Relaxed structures: Ni

In pure Ni, every Ni atom was replaced by Mn or Co. Each began in the structure of Ni, and the atoms and the lattice relaxed within its symmetry.

Mn (Im-3m), unstable to distortion according to a learned potential, relaxed in LDA (VASP):
{"group": "Im-3m", "cell": {"a": 2.726}, "sites": [["Mn", "2a", 0, 0, 0]]}
